Relaxed structures: KSnO3

The amount of Pb in KSnO3 was varied, by putting it in place of one Sn atom in cells of 40 and 20 atoms. In each cell the atoms and the lattice relaxed.

KSnO3 (P4mm), relaxed in PBE (Quantum ESPRESSO):
{"group": "P4mm", "cell": {"a": 3.799, "c": 6.012}, "sites": [["K", "1b", 0.5, 0.5, 0.9836], ["O", "1a", 0, 0, 0.1696], ["O", "2c", 0, 0.5, 0.625], ["Sn", "1a", 0, 0, 0.4943]]}

KSnO3 (P4mm), relaxed in PBE+D3 (CP2K):
{"group": "P4mm", "cell": {"a": 3.81, "c": 5.998}, "sites": [["K", "1b", 0.5, 0.5, 0.9861], ["O", "1a", 0, 0, 0.1669], ["O", "2c", 0, 0.5, 0.626], ["Sn", "1a", 0, 0, 0.4923]]}

Pb substituting for Sn in KSnO3 (P4mm), 12.5% Pb, relaxed in r2SCAN (VASP):
{"group": "I4mm", "cell": {"a": 10.724, "c": 11.634}, "sites": [["K", "8d", 0, 0.2504, 0.4942], ["K", "8d", 0, 0.2521, 0.9927], ["O", "2a", 0, 0, 0.0686], ["O", "2a", 0, 0, 0.584], ["O", "4b", 0, 0.5, 0.0803], ["O", "8c", 0.1246, 0.1246, 0.8139], ["O", "8c", 0.1291, 0.1291, 0.318], ["O", "8c", 0.2497, 0.2497, 0.0822], ["O", "16e", 0.1236, 0.3745, 0.811], ["Pb", "2a", 0, 0, 0.2427], ["Sn", "2a", 0, 0, 0.7512], ["Sn", "4b", 0, 0.5, 0.2472], ["Sn", "8c", 0.2482, 0.2482, 0.7492]]}

Pb substituting for Sn in KSnO3 (P4mm), 12.5% Pb, relaxed in PBEsol (VASP):
{"group": "I4mm", "cell": {"a": 10.658, "c": 11.797}, "sites": [["K", "8d", 0, 0.2506, 0.4929], ["K", "8d", 0, 0.2519, 0.9913], ["O", "2a", 0, 0, 0.07], ["O", "2a", 0, 0, 0.5839], ["O", "4b", 0, 0.5, 0.0809], ["O", "8c", 0.1246, 0.1246, 0.8149], ["O", "8c", 0.1291, 0.1291, 0.319], ["O", "8c", 0.2496, 0.2496, 0.0827], ["O", "16e", 0.1235, 0.3745, 0.8125], ["Pb", "2a", 0, 0, 0.2418], ["Sn", "2a", 0, 0, 0.7487], ["Sn", "4b", 0, 0.5, 0.2454], ["Sn", "8c", 0.2483, 0.2483, 0.7472]]}

Pb substituting for Sn in KSnO3 (P4mm), 12.5% Pb, relaxed in PBE+D3 (CP2K):
{"group": "I4mm", "cell": {"a": 10.81, "c": 12.037}, "sites": [["K", "8d", 0, 0.2505, 0.4933], ["K", "8d", 0, 0.2518, 0.9919], ["O", "2a", 0, 0, 0.0737], ["O", "2a", 0, 0, 0.5854], ["O", "4b", 0, 0.5, 0.0826], ["O", "8c", 0.1246, 0.1246, 0.8141], ["O", "8c", 0.1291, 0.1291, 0.318], ["O", "8c", 0.2499, 0.2499, 0.0843], ["O", "16e", 0.1235, 0.3745, 0.8117], ["Pb", "2a", 0, 0, 0.2425], ["Sn", "2a", 0, 0, 0.7477], ["Sn", "4b", 0, 0.5, 0.2447], ["Sn", "8c", 0.2483, 0.2483, 0.7464]]}

Pb substituting for Sn in KSnO3 (P4mm), 25% Pb, relaxed in r2SCAN (VASP):
{"group": "I4mm", "cell": {"a": 7.61, "c": 11.69}, "sites": [["K", "8c", 0.2486, 0.2486, 0.4927], ["O", "2a", 0, 0, 0.069], ["O", "2a", 0, 0, 0.5821], ["O", "4b", 0, 0.5, 0.0834], ["O", "8d", 0, 0.2489, 0.8109], ["O", "8d", 0, 0.2565, 0.318], ["Pb", "2a", 0, 0, 0.2423], ["Sn", "2a", 0, 0, 0.7484], ["Sn", "4b", 0, 0.5, 0.2497]]}

Pb substituting for Sn in KSnO3 (P4mm), 25% Pb, relaxed in PBEsol (VASP):
{"group": "I4mm", "cell": {"a": 7.562, "c": 11.843}, "sites": [["K", "8c", 0.2489, 0.2489, 0.4915], ["O", "2a", 0, 0, 0.0702], ["O", "2a", 0, 0, 0.5823], ["O", "4b", 0, 0.5, 0.0838], ["O", "8d", 0, 0.2488, 0.8124], ["O", "8d", 0, 0.2563, 0.319], ["Pb", "2a", 0, 0, 0.2413], ["Sn", "2a", 0, 0, 0.7464], ["Sn", "4b", 0, 0.5, 0.2478]]}

Pb substituting for Sn in KSnO3 (P4mm), 25% Pb, relaxed in PBE (Quantum ESPRESSO):
{"group": "I4mm", "cell": {"a": 7.656, "c": 12.118}, "sites": [["K", "8c", 0.2493, 0.2493, 0.4907], ["O", "2a", 0, 0, 0.0748], ["O", "2a", 0, 0, 0.5845], ["O", "4b", 0, 0.5, 0.0869], ["O", "8d", 0, 0.2484, 0.8104], ["O", "8d", 0, 0.2571, 0.3181], ["Pb", "2a", 0, 0, 0.243], ["Sn", "2a", 0, 0, 0.7457], ["Sn", "4b", 0, 0.5, 0.248]]}

Pb substituting for Sn in KSnO3 (P4mm), 25% Pb, relaxed in PBE+D3 (CP2K):
{"group": "I4mm", "cell": {"a": 7.673, "c": 12.074}, "sites": [["K", "8c", 0.2495, 0.2495, 0.4921], ["O", "2a", 0, 0, 0.0747], ["O", "2a", 0, 0, 0.5827], ["O", "4b", 0, 0.5, 0.0852], ["O", "8d", 0, 0.2483, 0.8108], ["O", "8d", 0, 0.2569, 0.3185], ["Pb", "2a", 0, 0, 0.243], ["Sn", "2a", 0, 0, 0.7444], ["Sn", "4b", 0, 0.5, 0.2469]]}
